Relaxed structures: TiMoNi2Al4

In TiMoNi2Al4, one Mo atom in 4 was replaced by Mn, Nb or W. All runs used one cell of 32 atoms, in which the atoms and the lattice relaxed.

TiMoNi2Al4 (Pmm2), relaxed in HISS:
{"group": "Pmm2", "cell": {"a": 2.777, "b": 4.343, "c": 9.042}, "sites": [["Al", "1b", 0, 0.5, 0.2196], ["Al", "1c", 0.5, 0, 0.2924], ["Al", "1c", 0.5, 0, 0.7525], ["Al", "1d", 0.5, 0.5, 0.9498], ["Mo", "1a", 0, 0, 0.0348], ["Ni", "1a", 0, 0, 0.5221], ["Ni", "1b", 0, 0.5, 0.7279], ["Ti", "1d", 0.5, 0.5, 0.5009]]}

Mn substituting for Mo in TiMoNi2Al4 (Pmm2), 1 in 4, spin-polarized, relaxed in r2SCAN:
{"group": "Fmm2", "cell": {"a": 8.64, "b": 11.373, "c": 17.907}, "sites": [["Al", "8b", 0.25, 0.25, 0.1092], ["Al", "8c", 0, 0.1245, 0.3756], ["Al", "8c", 0, 0.1247, 0.8765], ["Al", "8c", 0, 0.1259, 0.6459], ["Al", "8c", 0, 0.1262, 0.1444], ["Al", "8d", 0.2483, 0, 0.6118], ["Al", "16e", 0.2469, 0.1239, 0.9762], ["Mn", "4a", 0, 0, 0.0143], ["Mo", "4a", 0, 0, 0.5139], ["Mo", "8c", 0, 0.2478, 0.5128], ["Ni", "4a", 0, 0, 0.2622], ["Ni", "4a", 0, 0, 0.7629], ["Ni", "8b", 0.25, 0.25, 0.3665], ["Ni", "8c", 0, 0.2494, 0.7636], ["Ni", "8d", 0.2473, 0, 0.3642], ["Ti", "16e", 0.2491, 0.1262, 0.2502]]}

Mn substituting for Mo in TiMoNi2Al4 (Pmm2), 1 in 4, spin-polarized, relaxed in PBEsol:
{"group": "Fmm2", "cell": {"a": 8.618, "b": 11.243, "c": 17.91}, "sites": [["Al", "8b", 0.25, 0.25, 0.1093], ["Al", "8c", 0, 0.124, 0.8778], ["Al", "8c", 0, 0.1249, 0.3766], ["Al", "8c", 0, 0.1249, 0.6461], ["Al", "8c", 0, 0.1251, 0.1435], ["Al", "8d", 0.2492, 0, 0.1096], ["Al", "16e", 0.2442, 0.1222, 0.9762], ["Mn", "4a", 0, 0, 0.0177], ["Mo", "4a", 0, 0, 0.5146], ["Mo", "8c", 0, 0.2471, 0.5142], ["Ni", "4a", 0, 0, 0.2619], ["Ni", "4a", 0, 0, 0.7636], ["Ni", "8b", 0.25, 0.25, 0.3656], ["Ni", "8c", 0, 0.2491, 0.7633], ["Ni", "8d", 0.2474, 0, 0.3627], ["Ti", "16e", 0.2487, 0.1257, 0.25]]}

Mn substituting for Mo in TiMoNi2Al4 (Pmm2), 1 in 4, spin-polarized, relaxed in HSE06 (doubtful):
{"group": "Fmm2", "cell": {"a": 8.69, "b": 11.322, "c": 18.009}, "sites": [["Al", "8b", 0.25, 0.25, 0.109], ["Al", "8c", 0, 0.1248, 0.3745], ["Al", "8c", 0, 0.1262, 0.8753], ["Al", "8c", 0, 0.1266, 0.1455], ["Al", "8c", 0, 0.1268, 0.6463], ["Al", "8d", 0.2463, 0, 0.6124], ["Al", "16e", 0.2485, 0.1259, 0.976], ["Mn", "4a", 0, 0, 0.0139], ["Mo", "4a", 0, 0, 0.5139], ["Mo", "8c", 0, 0.2468, 0.5144], ["Ni", "4a", 0, 0, 0.2625], ["Ni", "4a", 0, 0, 0.7626], ["Ni", "8b", 0.25, 0.25, 0.3662], ["Ni", "8c", 0, 0.2496, 0.7632], ["Ni", "8d", 0.2467, 0, 0.3655], ["Ti", "16e", 0.25, 0.1262, 0.7496]]}

Mn substituting for Mo in TiMoNi2Al4 (Pmm2), 1 in 4, spin-polarized, relaxed in HISS (doubtful):
{"group": "Fmm2", "cell": {"a": 8.679, "b": 11.291, "c": 17.979}, "sites": [["Al", "8b", 0.25, 0.25, 0.1082], ["Al", "8c", 0, 0.1249, 0.3742], ["Al", "8c", 0, 0.1266, 0.8747], ["Al", "8c", 0, 0.1267, 0.1461], ["Al", "8c", 0, 0.1274, 0.6468], ["Al", "8d", 0.2455, 0, 0.6123], ["Al", "16e", 0.2491, 0.1265, 0.9758], ["Mn", "4a", 0, 0, 0.0139], ["Mo", "4a", 0, 0, 0.514], ["Mo", "8c", 0, 0.2466, 0.5145], ["Ni", "4a", 0, 0, 0.2627], ["Ni", "4a", 0, 0, 0.7626], ["Ni", "8b", 0.25, 0.25, 0.3664], ["Ni", "8c", 0, 0.2499, 0.7632], ["Ni", "8d", 0.2468, 0, 0.3659], ["Ti", "16e", 0.25, 0.1264, 0.7497]]}

Nb substituting for Mo in TiMoNi2Al4 (Pmm2), 1 in 4, relaxed in r2SCAN:
{"group": "Fmm2", "cell": {"a": 8.643, "b": 11.471, "c": 17.994}, "sites": [["Al", "8b", 0.25, 0.25, 0.1099], ["Al", "8c", 0, 0.1245, 0.1463], ["Al", "8c", 0, 0.1245, 0.3761], ["Al", "8c", 0, 0.1266, 0.8748], ["Al", "8c", 0, 0.1266, 0.6454], ["Al", "8d", 0.2468, 0, 0.6124], ["Al", "16e", 0.2467, 0.1273, 0.4751], ["Mo", "4a", 0, 0, 0.5145], ["Mo", "8c", 0, 0.2481, 0.014], ["Nb", "4a", 0, 0, 0.0119], ["Ni", "4a", 0, 0, 0.2641], ["Ni", "4a", 0, 0, 0.7623], ["Ni", "8b", 0.25, 0.25, 0.3631], ["Ni", "8c", 0, 0.2484, 0.2629], ["Ni", "8d", 0.2477, 0, 0.8654], ["Ti", "16e", 0.2489, 0.1249, 0.7516]]}

Nb substituting for Mo in TiMoNi2Al4 (Pmm2), 1 in 4, relaxed in PBEsol:
{"group": "Fmm2", "cell": {"a": 8.669, "b": 11.283, "c": 18.087}, "sites": [["Al", "8b", 0.25, 0.25, 0.1091], ["Al", "8c", 0, 0.1245, 0.3765], ["Al", "8c", 0, 0.1247, 0.147], ["Al", "8c", 0, 0.1262, 0.6465], ["Al", "8c", 0, 0.1266, 0.8756], ["Al", "8d", 0.2471, 0, 0.6114], ["Al", "16e", 0.247, 0.127, 0.4743], ["Mo", "4a", 0, 0, 0.5164], ["Mo", "8c", 0, 0.2496, 0.0156], ["Nb", "4a", 0, 0, 0.0133], ["Ni", "4a", 0, 0, 0.2642], ["Ni", "4a", 0, 0, 0.763], ["Ni", "8b", 0.25, 0.25, 0.3622], ["Ni", "8c", 0, 0.2491, 0.2631], ["Ni", "8d", 0.2466, 0, 0.8643], ["Ti", "16e", 0.2493, 0.1249, 0.7507]]}

Nb substituting for Mo in TiMoNi2Al4 (Pmm2), 1 in 4, relaxed in HSE06:
{"group": "Fmm2", "cell": {"a": 8.69, "b": 11.402, "c": 17.976}, "sites": [["Al", "8b", 0.25, 0.25, 0.11], ["Al", "8c", 0, 0.124, 0.3763], ["Al", "8c", 0, 0.1243, 0.1452], ["Al", "8c", 0, 0.1266, 0.6463], ["Al", "8c", 0, 0.1276, 0.8744], ["Al", "8d", 0.2465, 0, 0.6126], ["Al", "16e", 0.247, 0.1265, 0.4751], ["Mo", "4a", 0, 0, 0.5179], ["Mo", "8c", 0, 0.2474, 0.515], ["Nb", "4a", 0, 0, 0.0103], ["Ni", "4a", 0, 0, 0.2645], ["Ni", "4a", 0, 0, 0.7617], ["Ni", "8b", 0.25, 0.25, 0.3625], ["Ni", "8c", 0, 0.2489, 0.2626], ["Ni", "8d", 0.2414, 0, 0.8642], ["Ti", "16e", 0.2497, 0.1253, 0.7517]]}

Nb substituting for Mo in TiMoNi2Al4 (Pmm2), 1 in 4, relaxed in HISS:
{"group": "Fmm2", "cell": {"a": 8.694, "b": 11.301, "c": 17.943}, "sites": [["Al", "8b", 0.25, 0.25, 0.11], ["Al", "8c", 0, 0.124, 0.1451], ["Al", "8c", 0, 0.1242, 0.3761], ["Al", "8c", 0, 0.1262, 0.6472], ["Al", "8c", 0, 0.1282, 0.8738], ["Al", "8d", 0.2462, 0, 0.6127], ["Al", "16e", 0.2468, 0.1256, 0.4751], ["Mo", "4a", 0, 0, 0.5194], ["Mo", "8c", 0, 0.2456, 0.5151], ["Nb", "4a", 0, 0, 0.0096], ["Ni", "4a", 0, 0, 0.2648], ["Ni", "4a", 0, 0, 0.7615], ["Ni", "8b", 0.25, 0.25, 0.3643], ["Ni", "8c", 0, 0.2498, 0.2607], ["Ni", "8d", 0.2392, 0, 0.8639], ["Ti", "16e", 0.2494, 0.1276, 0.2515]]}

W substituting for Mo in TiMoNi2Al4 (Pmm2), 1 in 4, relaxed in r2SCAN:
{"group": "Fmm2", "cell": {"a": 8.687, "b": 11.236, "c": 18.107}, "sites": [["Al", "8b", 0.25, 0.25, 0.1093], ["Al", "8c", 0, 0.1247, 0.1466], ["Al", "8c", 0, 0.1247, 0.8768], ["Al", "8c", 0, 0.1251, 0.646], ["Al", "8c", 0, 0.1252, 0.3768], ["Al", "8d", 0.2497, 0, 0.6092], ["Al", "16e", 0.2491, 0.1251, 0.4747], ["Mo", "4a", 0, 0, 0.5158], ["Mo", "8c", 0, 0.2478, 0.016], ["Ni", "4a", 0, 0, 0.2631], ["Ni", "4a", 0, 0, 0.763], ["Ni", "8b", 0.25, 0.25, 0.3634], ["Ni", "8c", 0, 0.2499, 0.7631], ["Ni", "8d", 0.2492, 0, 0.3635], ["Ti", "16e", 0.2499, 0.125, 0.7504], ["W", "4a", 0, 0, 0.0162]]}

W substituting for Mo in TiMoNi2Al4 (Pmm2), 1 in 4, relaxed in PBEsol:
{"group": "Fmm2", "cell": {"a": 8.696, "b": 11.14, "c": 18.115}, "sites": [["Al", "8b", 0.25, 0.25, 0.1091], ["Al", "8c", 0, 0.1248, 0.8771], ["Al", "8c", 0, 0.1248, 0.1471], ["Al", "8c", 0, 0.1251, 0.6465], ["Al", "8c", 0, 0.1252, 0.3771], ["Al", "8d", 0.2496, 0, 0.609], ["Al", "16e", 0.2491, 0.1251, 0.4744], ["Mo", "4a", 0, 0, 0.5165], ["Mo", "8c", 0, 0.2481, 0.0166], ["Ni", "4a", 0, 0, 0.2635], ["Ni", "4a", 0, 0, 0.7635], ["Ni", "8b", 0.25, 0.25, 0.3627], ["Ni", "8c", 0, 0.2498, 0.7636], ["Ni", "8d", 0.2493, 0, 0.3627], ["Ti", "16e", 0.2499, 0.125, 0.7498], ["W", "4a", 0, 0, 0.0168]]}

W substituting for Mo in TiMoNi2Al4 (Pmm2), 1 in 4, relaxed in HSE06:
{"group": "Fmm2", "cell": {"a": 8.712, "b": 11.148, "c": 18.176}, "sites": [["Al", "8b", 0.25, 0.25, 0.1094], ["Al", "8c", 0, 0.1248, 0.1465], ["Al", "8c", 0, 0.1249, 0.8768], ["Al", "8c", 0, 0.1251, 0.3767], ["Al", "8c", 0, 0.1251, 0.6462], ["Al", "8d", 0.2496, 0, 0.6094], ["Al", "16e", 0.2492, 0.1251, 0.4745], ["Mo", "4a", 0, 0, 0.5176], ["Mo", "8c", 0, 0.2487, 0.0176], ["Ni", "4a", 0, 0, 0.2622], ["Ni", "4a", 0, 0, 0.7623], ["Ni", "8b", 0.25, 0.25, 0.3629], ["Ni", "8c", 0, 0.2498, 0.7623], ["Ni", "8d", 0.2495, 0, 0.3629], ["Ti", "16e", 0.25, 0.125, 0.7502], ["W", "4a", 0, 0, 0.0176]]}

W substituting for Mo in TiMoNi2Al4 (Pmm2), 1 in 4, relaxed in HISS:
{"group": "Fmm2", "cell": {"a": 8.694, "b": 11.103, "c": 18.095}, "sites": [["Al", "8b", 0.25, 0.25, 0.1101], ["Al", "8c", 0, 0.1247, 0.1463], ["Al", "8c", 0, 0.125, 0.8761], ["Al", "8c", 0, 0.125, 0.3761], ["Al", "8c", 0, 0.1251, 0.6462], ["Al", "8d", 0.2496, 0, 0.61], ["Al", "16e", 0.2493, 0.1251, 0.4749], ["Mo", "4a", 0, 0, 0.5176], ["Mo", "8c", 0, 0.2492, 0.0175], ["Ni", "4a", 0, 0, 0.2608], ["Ni", "4a", 0, 0, 0.7609], ["Ni", "8b", 0.25, 0.25, 0.3639], ["Ni", "8c", 0, 0.2499, 0.7608], ["Ni", "8d", 0.2499, 0, 0.8641], ["Ti", "16e", 0.2499, 0.1248, 0.2504], ["W", "4a", 0, 0, 0.0173]]}
